Relaxed structures: Fe2Pt9Zn

One point defect at a time was put into Fe2Pt9Zn: Pt-on-Zn antisite; Pt vacancy (site 1 of 4); Fe-on-Pt antisite (site 1 of 4). The perfect cell has 48 atoms. Its lattice was held, and the atoms relaxed.

Fe2Pt9Zn (P4/mmm), spin-polarized, relaxed in r2SCAN:
{"group": "P4/mmm", "cell": {"a": 3.893, "c": 11.648}, "sites": [["Fe", "2g", 0, 0, 0.3303], ["Pt", "1c", 0.5, 0.5, 0], ["Pt", "2e", 0, 0.5, 0.5], ["Pt", "2h", 0.5, 0.5, 0.3345], ["Pt", "4i", 0, 0.5, 0.1691], ["Zn", "1a", 0, 0, 0]]}

Fe2Pt9Zn (P4/mmm), spin-polarized, relaxed in PBEsol:
{"group": "P4/mmm", "cell": {"a": 3.863, "c": 11.584}, "sites": [["Fe", "2g", 0, 0, 0.3308], ["Pt", "1c", 0.5, 0.5, 0], ["Pt", "2e", 0, 0.5, 0.5], ["Pt", "2h", 0.5, 0.5, 0.3348], ["Pt", "4i", 0, 0.5, 0.1695], ["Zn", "1a", 0, 0, 0]]}

A neutral Pt-on-Zn antisite in Fe2Pt9Zn (P4/mmm), 48-atom cell, spin-polarized, relaxed in r2SCAN:
{"group": "I4/mmm", "cell": {"a": 7.786, "c": 23.296}, "sites": [["Fe", "4e", 0, 0, 0.1655], ["Fe", "4e", 0, 0, 0.3342], ["Fe", "8g", 0, 0.5, 0.1651], ["Pt", "2a", 0, 0, 0], ["Pt", "8h", 0.249, 0.249, 0.5], ["Pt", "16m", 0.2493, 0.2493, 0.3324], ["Pt", "16n", 0, 0.2491, 0.4151], ["Pt", "16n", 0, 0.25, 0.2498], ["Pt", "16n", 0, 0.2519, 0.0854], ["Zn", "2b", 0, 0, 0.5], ["Zn", "4c", 0, 0.5, 0]]}

A neutral Pt-on-Zn antisite in Fe2Pt9Zn (P4/mmm), 48-atom cell, spin-polarized, relaxed in PBEsol:
{"group": "I4/mmm", "cell": {"a": 7.726, "c": 23.169}, "sites": [["Fe", "4e", 0, 0, 0.1656], ["Fe", "4e", 0, 0, 0.334], ["Fe", "8g", 0, 0.5, 0.1654], ["Pt", "2a", 0, 0, 0], ["Pt", "8h", 0.2485, 0.2485, 0.5], ["Pt", "16m", 0.2497, 0.2497, 0.3323], ["Pt", "16n", 0, 0.2492, 0.4149], ["Pt", "16n", 0, 0.25, 0.25], ["Pt", "16n", 0, 0.252, 0.0854], ["Zn", "2b", 0, 0, 0.5], ["Zn", "4c", 0, 0.5, 0]]}

A neutral Pt vacancy (site 1 of 4) in Fe2Pt9Zn (P4/mmm), 48-atom cell, spin-polarized, relaxed in r2SCAN:
{"group": "I4/mmm", "cell": {"a": 7.786, "c": 23.296}, "sites": [["Fe", "16m", 0.2499, 0.2499, 0.3355], ["Pt", "2a", 0, 0, 0], ["Pt", "4c", 0, 0.5, 0], ["Pt", "4e", 0, 0, 0.167], ["Pt", "4e", 0, 0, 0.3336], ["Pt", "8g", 0, 0.5, 0.1671], ["Pt", "16n", 0, 0.247, 0.4167], ["Pt", "16n", 0, 0.2501, 0.25], ["Pt", "16n", 0, 0.2505, 0.0839], ["Zn", "8h", 0.2422, 0.2422, 0.5]]}

A neutral Pt vacancy (site 1 of 4) in Fe2Pt9Zn (P4/mmm), 48-atom cell, spin-polarized, relaxed in PBEsol:
{"group": "I4/mmm", "cell": {"a": 7.726, "c": 23.169}, "sites": [["Fe", "16m", 0.2498, 0.2498, 0.3353], ["Pt", "2a", 0, 0, 0], ["Pt", "4c", 0, 0.5, 0], ["Pt", "4e", 0, 0, 0.1671], ["Pt", "4e", 0, 0, 0.3336], ["Pt", "8g", 0, 0.5, 0.1674], ["Pt", "16n", 0, 0.2472, 0.4164], ["Pt", "16n", 0, 0.2499, 0.25], ["Pt", "16n", 0, 0.2507, 0.0842], ["Zn", "8h", 0.242, 0.242, 0.5]]}

A neutral Fe-on-Pt antisite (site 1 of 4) in Fe2Pt9Zn (P4/mmm), 48-atom cell, spin-polarized, relaxed in r2SCAN:
{"group": "I4/mmm", "cell": {"a": 7.786, "c": 23.296}, "sites": [["Fe", "2b", 0, 0, 0.5], ["Fe", "16m", 0.2487, 0.2487, 0.3352], ["Pt", "2a", 0, 0, 0], ["Pt", "4c", 0, 0.5, 0], ["Pt", "4e", 0, 0, 0.1672], ["Pt", "4e", 0, 0, 0.3335], ["Pt", "8g", 0, 0.5, 0.1673], ["Pt", "16n", 0, 0.2472, 0.4184], ["Pt", "16n", 0, 0.2499, 0.2498], ["Pt", "16n", 0, 0.251, 0.0849], ["Zn", "8h", 0.2451, 0.2451, 0]]}

A neutral Fe-on-Pt antisite (site 1 of 4) in Fe2Pt9Zn (P4/mmm), 48-atom cell, spin-polarized, relaxed in PBEsol:
{"group": "I4/mmm", "cell": {"a": 7.726, "c": 23.169}, "sites": [["Fe", "2b", 0, 0, 0.5], ["Fe", "16m", 0.2487, 0.2487, 0.335], ["Pt", "2a", 0, 0, 0], ["Pt", "4c", 0, 0.5, 0], ["Pt", "4e", 0, 0, 0.1673], ["Pt", "4e", 0, 0, 0.3334], ["Pt", "8g", 0, 0.5, 0.1673], ["Pt", "16n", 0, 0.2473, 0.4179], ["Pt", "16n", 0, 0.2499, 0.2499], ["Pt", "16n", 0, 0.251, 0.0851], ["Zn", "8h", 0.2466, 0.2466, 0]]}
